Relaxed structures: Ni3In4Sn

In Ni3In4Sn, every Ni atom was replaced by Co, Ag or Au. Each began in the structure of Ni3In4Sn, and the atoms and the lattice relaxed within its symmetry.

Ag3In4Sn (P4mm), relaxed in PBEsol (VASP):
{"group": "P4mm", "cell": {"a": 3.152, "c": 17.218}, "sites": [["Ag", "1b", 0.5, 0.5, 0.3927], ["Ag", "1b", 0.5, 0.5, 0.6255], ["Ag", "1b", 0.5, 0.5, 0.8587], ["In", "1a", 0, 0, 0.509], ["In", "1a", 0, 0, 0.7425], ["In", "1a", 0, 0, 0.975], ["In", "1b", 0.5, 0.5, 0.1235], ["Sn", "1a", 0, 0, 0.2732]]}

Ag3In4Sn (P4mm), held on the lattice of Ni3In4Sn, relaxed in r2SCAN (VASP):
{"group": "P4mm", "cell": {"a": 3.122, "c": 14.954}, "sites": [["Ag", "1b", 0.5, 0.5, 0.3913], ["Ag", "1b", 0.5, 0.5, 0.6271], ["Ag", "1b", 0.5, 0.5, 0.8613], ["In", "1a", 0, 0, 0.5092], ["In", "1a", 0, 0, 0.7446], ["In", "1a", 0, 0, 0.9793], ["In", "1b", 0.5, 0.5, 0.1192], ["Sn", "1a", 0, 0, 0.2681]]}

Ag3In4Sn (P4mm), held on the lattice of Ni3In4Sn, relaxed in PBEsol (VASP):
{"group": "P4mm", "cell": {"a": 3.112, "c": 14.634}, "sites": [["Ag", "1b", 0.5, 0.5, 0.3914], ["Ag", "1b", 0.5, 0.5, 0.627], ["Ag", "1b", 0.5, 0.5, 0.861], ["In", "1a", 0, 0, 0.5091], ["In", "1a", 0, 0, 0.7443], ["In", "1a", 0, 0, 0.9795], ["In", "1b", 0.5, 0.5, 0.1196], ["Sn", "1a", 0, 0, 0.268]]}
